Relaxed structures: TiO2

The amount of H in TiO2 was varied, by putting it in place of one O atom in cells of 54, 30 and 12 atoms. In each cell the atoms and the lattice relaxed.

TiO2 (I41/amd), relaxed in PBEsol+U (VASP):
{"group": "I4_1/amd", "origin": 2, "cell": {"a": 3.825, "c": 9.608}, "sites": [["O", "8e", 0, 0.25, 0.1672], ["Ti", "4b", 0, 0.25, 0.375]]}

TiO2 (I41/amd), relaxed in r2SCAN+rVV10 (our DFT code):
{"group": "I4_1/amd", "origin": 2, "cell": {"a": 3.775, "c": 9.53}, "sites": [["O", "8e", 0, 0.25, 0.0831], ["Ti", "4a", 0, 0.25, 0.875]]}

H substituting for O in TiO2 (I41/amd), 2.78% H, relaxed in r2SCAN (our DFT code):
{"group": "Imm2", "cell": {"a": 11.351, "b": 11.369, "c": 9.537}, "sites": [["H", "2b", 0, 0.5, 0.2907], ["O", "2a", 0, 0, 0.5433], ["O", "2a", 0, 0, 0.9592], ["O", "2b", 0, 0.5, 0.7083], ["O", "4c", 0.1613, 0.5, 0.4511], ["O", "4c", 0.1648, 0.5, 0.0416], ["O", "4c", 0.1668, 0, 0.7913], ["O", "4c", 0.1685, 0, 0.2071], ["O", "4d", 0, 0.1639, 0.2923], ["O", "4d", 0, 0.1659, 0.7088], ["O", "4d", 0, 0.3318, 0.957], ["O", "4d", 0, 0.3325, 0.5418], ["O", "8e", 0.1607, 0.3346, 0.2091], ["O", "8e", 0.1669, 0.3314, 0.7916], ["O", "8e", 0.1669, 0.1656, 0.4584], ["O", "8e", 0.1689, 0.1666, 0.0423], ["Ti", "2a", 0, 0, 0.7493], ["Ti", "2b", 0, 0.5, 0.5103], ["Ti", "4c", 0.1668, 0, 0.0031], ["Ti", "4c", 0.1739, 0.5, 0.2482], ["Ti", "4d", 0, 0.1661, 0.499], ["Ti", "4d", 0, 0.3299, 0.7504], ["Ti", "8e", 0.1663, 0.3331, 0.9995], ["Ti", "8e", 0.1667, 0.1674, 0.2505]]}

H substituting for O in TiO2 (I41/amd), 2.78% H, relaxed in PBEsol (our DFT code):
{"group": "Imm2", "cell": {"a": 11.326, "b": 11.345, "c": 9.497}, "sites": [["H", "2b", 0, 0.5, 0.2915], ["O", "2a", 0, 0, 0.5429], ["O", "2a", 0, 0, 0.9594], ["O", "2b", 0, 0.5, 0.7091], ["O", "4c", 0.1614, 0.5, 0.4514], ["O", "4c", 0.1643, 0.5, 0.0412], ["O", "4c", 0.1668, 0, 0.791], ["O", "4c", 0.1684, 0, 0.2075], ["O", "4d", 0, 0.1639, 0.292], ["O", "4d", 0, 0.1659, 0.7091], ["O", "4d", 0, 0.3316, 0.9573], ["O", "4d", 0, 0.3326, 0.5412], ["O", "8e", 0.1603, 0.3346, 0.2095], ["O", "8e", 0.167, 0.3314, 0.7911], ["O", "8e", 0.167, 0.1655, 0.4589], ["O", "8e", 0.169, 0.1666, 0.0419], ["Ti", "2a", 0, 0, 0.7494], ["Ti", "2b", 0, 0.5, 0.5102], ["Ti", "4c", 0.167, 0, 0.003], ["Ti", "4c", 0.174, 0.5, 0.248], ["Ti", "4d", 0, 0.1661, 0.4991], ["Ti", "4d", 0, 0.3301, 0.7504], ["Ti", "8e", 0.1663, 0.3331, 0.9995], ["Ti", "8e", 0.1666, 0.1673, 0.2505]]}

H substituting for O in TiO2 (I41/amd), 2.78% H, relaxed in r2SCAN+rVV10 (our DFT code):
{"group": "Imm2", "cell": {"a": 11.341, "b": 11.361, "c": 9.484}, "sites": [["H", "2b", 0, 0.5, 0.2906], ["O", "2a", 0, 0, 0.5425], ["O", "2a", 0, 0, 0.9598], ["O", "2b", 0, 0.5, 0.7093], ["O", "4c", 0.1614, 0.5, 0.4519], ["O", "4c", 0.1645, 0.5, 0.0408], ["O", "4c", 0.1669, 0, 0.7905], ["O", "4c", 0.1688, 0, 0.2078], ["O", "4d", 0, 0.1635, 0.2916], ["O", "4d", 0, 0.1658, 0.7095], ["O", "4d", 0, 0.3316, 0.9577], ["O", "4d", 0, 0.3325, 0.5409], ["O", "8e", 0.1603, 0.3345, 0.2099], ["O", "8e", 0.1669, 0.3312, 0.7908], ["O", "8e", 0.167, 0.1655, 0.4593], ["O", "8e", 0.1689, 0.1666, 0.0415], ["Ti", "2a", 0, 0, 0.7495], ["Ti", "2b", 0, 0.5, 0.5103], ["Ti", "4c", 0.167, 0, 0.003], ["Ti", "4c", 0.1736, 0.5, 0.2481], ["Ti", "4d", 0, 0.166, 0.499], ["Ti", "4d", 0, 0.3299, 0.7504], ["Ti", "8e", 0.1663, 0.3331, 0.9995], ["Ti", "8e", 0.1666, 0.1673, 0.2505]]}

H substituting for O in TiO2 (I41/amd), 5% H, relaxed in r2SCAN (our DFT code):
30
Lattice="-5.6965 -1.8926 -4.7567 5.6965 1.8926 -4.7567 1.9006 -5.6833 -4.7567" pbc="T T T"
Ti 0.031 -5.638 -11.889
O 1.924 -5.605 -11.509
O 0.012 -5.674 -9.916
O 0.001 -1.894 -9.918
Ti -1.897 -5.682 -9.602
Ti 1.895 -1.912 -9.523
O -1.904 -3.842 -9.053
O 1.901 -3.78 -9.11
O 5.698 -3.8 -9.11
H -1.897 -5.682 -7.528
O -1.873 -1.884 -7.512
O 1.874 -1.905 -7.512
O 5.664 -1.887 -7.536
Ti 1.871 -3.833 -7.132
Ti -1.904 -3.691 -7.126
Ti 1.906 -0.098 -7.126
O -0.022 -3.867 -6.753
O -3.787 -3.834 -6.743
O 3.799 -3.79 -6.741
O 3.788 0.045 -6.743
O 1.89 -3.798 -5.159
O -1.909 -3.788 -5.147
O 1.91 -0.001 -5.147
Ti -0.012 -3.789 -4.764
Ti 0.013 0.001 -4.764
Ti 3.803 0.016 -4.766
O 0.001 -1.894 -4.379
O -3.791 -1.839 -4.297
O 0.034 -0.009 -2.779
Ti 0.001 -1.894 -2.389

H substituting for O in TiO2 (I41/amd), 5% H, relaxed in PBEsol (our DFT code):
30
Lattice="-5.6848 -1.8884 -4.7334 5.6848 1.8884 -4.7334 1.897 -5.6714 -4.7334" pbc="T T T"
Ti 0.03 -5.626 -11.831
O 1.92 -5.588 -11.457
O 0.011 -5.663 -9.861
O 0.001 -1.89 -9.864
Ti -1.893 -5.67 -9.556
Ti 1.89 -1.904 -9.475
O 1.894 -3.771 -9.068
O 5.689 -3.792 -9.068
O -1.901 -3.832 -9.013
H -1.893 -5.67 -7.496
O -1.869 -1.879 -7.47
O 1.87 -1.902 -7.47
O 5.65 -1.883 -7.495
Ti 1.868 -3.826 -7.098
Ti -1.901 -3.682 -7.088
Ti 1.902 -0.098 -7.088
O -0.022 -3.864 -6.724
O -3.78 -3.828 -6.714
O 3.791 -3.782 -6.716
O 3.781 0.047 -6.714
O -1.905 -3.785 -5.117
O 1.887 -3.789 -5.128
O 1.906 0.005 -5.117
Ti -0.01 -3.782 -4.742
Ti 0.011 0.002 -4.742
Ti 3.796 0.012 -4.742
O 0.001 -1.89 -4.363
O -3.783 -1.837 -4.28
O 0.035 -0.009 -2.761
Ti 0.001 -1.89 -2.378

H substituting for O in TiO2 (I41/amd), 5% H, relaxed in r2SCAN+rVV10 (our DFT code):
30
Lattice="-5.692 -1.8903 -4.7313 5.692 1.8903 -4.7313 1.8992 -5.6765 -4.7313" pbc="T T T"
Ti 0.031 -5.633 -11.826
O 1.922 -5.593 -11.455
O 0.011 -5.667 -9.854
O 0.001 -1.892 -9.858
Ti -1.896 -5.675 -9.552
Ti 1.893 -1.907 -9.472
O 1.898 -3.775 -9.066
O 5.695 -3.795 -9.066
O -1.903 -3.835 -9.014
H -1.896 -5.675 -7.486
O -1.87 -1.883 -7.464
O 1.871 -1.901 -7.464
O 5.656 -1.885 -7.489
Ti 1.87 -3.828 -7.094
Ti -1.903 -3.69 -7.087
Ti 1.904 -0.094 -7.087
O -0.022 -3.867 -6.723
O -3.784 -3.832 -6.714
O 3.796 -3.785 -6.713
O 3.785 0.049 -6.714
O -1.907 -3.786 -5.113
O 1.889 -3.793 -5.123
O 1.909 0.002 -5.113
Ti -0.011 -3.785 -4.739
Ti 0.012 0.001 -4.739
Ti 3.801 0.013 -4.74
O 0.001 -1.892 -4.364
O -3.788 -1.839 -4.282
O 0.037 -0.009 -2.758
Ti 0.001 -1.892 -2.377

H substituting for O in TiO2 (I41/amd), 12.5% H, spin-polarized, relaxed in r2SCAN (our DFT code):
12
Lattice="3.825 -3.763 0 -3.8267 -3.7648 0 1.9125 -1.8815 -4.7697" pbc="T T T"
O 3.878 -5.702 -4.318
O -0.055 -5.589 -4.318
H -0.001 -3.764 -2.782
O 3.825 -3.763 -2.778
Ti -0.028 -5.69 -2.373
Ti 3.852 -5.601 -2.373
O 1.912 -5.645 -2.004
O 1.912 -1.882 -1.981
O -0.014 -5.574 -0.406
O 0.012 -1.954 -0.406
Ti 1.912 -5.645 -0.109
Ti 1.912 -1.882 0

H substituting for O in TiO2 (I41/amd), 12.5% H, spin-polarized, relaxed in PBEsol (our DFT code):
12
Lattice="3.8184 -3.7604 0 -3.8201 -3.7623 0 1.9092 -1.8802 -4.7238" pbc="T T T"
O 3.871 -5.694 -4.281
O -0.055 -5.589 -4.281
H -0.001 -3.761 -2.757
O 3.818 -3.76 -2.729
Ti -0.025 -5.693 -2.347
Ti 3.841 -5.59 -2.347
O 1.908 -5.642 -2.006
O 1.909 -1.88 -1.978
O -0.016 -5.563 -0.394
O 0.014 -1.96 -0.394
Ti 1.908 -5.642 -0.105
Ti 1.909 -1.88 -0.001

H substituting for O in TiO2 (I41/amd), 12.5% H, spin-polarized, relaxed in PBEsol+U (VASP):
12
Lattice="3.865 -3.8038 0 -3.8635 -3.8023 0 1.9325 -1.9019 -4.8108" pbc="T T T"
Ti 3.865 -3.804 -4.804
O 3.917 -5.757 -4.371
O -0.05 -5.653 -4.371
H 0.001 -3.803 -2.833
O 3.865 -3.804 -2.827
Ti -0.026 -5.734 -2.393
Ti 0.027 -1.872 -2.393
O 1.933 -5.705 -2.01
O 1.933 -1.902 -1.979
O -0.007 -5.639 -0.39
O 0.009 -1.967 -0.39
Ti 1.933 -5.705 -0.104

H substituting for O in TiO2 (I41/amd), 12.5% H, spin-polarized, relaxed in r2SCAN+rVV10 (our DFT code):
12
Lattice="3.8215 -3.7553 0 -3.8235 -3.7574 0 1.9108 -1.8777 -4.7465" pbc="T T T"
Ti 3.822 -3.755 -4.744
O 3.885 -5.688 -4.304
O -0.066 -5.58 -4.304
H -0.001 -3.756 -2.77
O 3.822 -3.755 -2.756
Ti -0.029 -5.674 -2.36
Ti 3.848 -5.594 -2.36
O 1.91 -5.634 -2.004
O 1.911 -1.878 -1.975
O -0.014 -5.55 -0.397
O 0.012 -1.962 -0.397
Ti 1.91 -5.634 -0.109
